Crystal record: Sm4Cd3Ag (Im-3m)

Sm4Cd3Ag was modelled from SmCd (Pm-3m) by replacing 25% of the Cd by Ag in an ordered pattern.

VASP relaxed the cell in PBE, with PBE PAW potentials (Ag, Cd, Sm), a 500 eV cutoff, Gaussian smearing of 0.1 eV. A copy was also relaxed with the machine-learned potential PET-OMat-S and r2SCAN (VASP).

Computing times, on virtual CPUs of a shared server
Method | k-points | One run
PBE (VASP) | 7×7×7 | 3.9 min on 16 CPUs
r2SCAN (VASP) | 7×7×7 | 12 min on 16 CPUs
PET-OMat-S | n/a | under 1 s on 1 CPU
One run is the wall time to compute the 8-atom cell from scratch, at fixed geometry with those k-points, plus any analysis of its bands, orbitals and charges, which differs between methods.

PBE: Without U the 4f levels lie too near the Fermi level. r2SCAN: Without U the 4f levels lie too near the Fermi level. The spins were started parallel, and another order may lie lower.

The crystal is cubic (Im-3m). Its primitive cell in extended XYZ format, in Å:
8
Lattice="3.878 3.878 3.878 -3.878 3.878 -3.878 -3.878 -3.878 3.878" pbc="T T T"
Ag 0 0 0
Cd -3.878 0 0
Cd 0 0 3.878
Cd 0 3.878 0
Sm 1.939 1.939 1.939
Sm -1.939 1.939 1.939
Sm -1.939 -1.939 1.939
Sm -1.939 1.939 -1.939

Formation energy (eV/atom): PBE gives −0.338, PET-OMat-S gives −0.316
Spin moment per atom (μB): PBE gives 3.00, r2SCAN gives 2.98
Volume per atom (Å³): PBE gives 29.16, PET-OMat-S gives 27.24, r2SCAN gives 28.47
Bulk modulus (GPa): PET-OMat-S gives 51

It has no band gap in PBE.

At 0 K, PET-OMat-S finds no imaginary vibration in a supercell of 64 atoms. Its PBE energy of mixing from SmCd and SmAg in the Pm-3m structure is +10 meV/atom.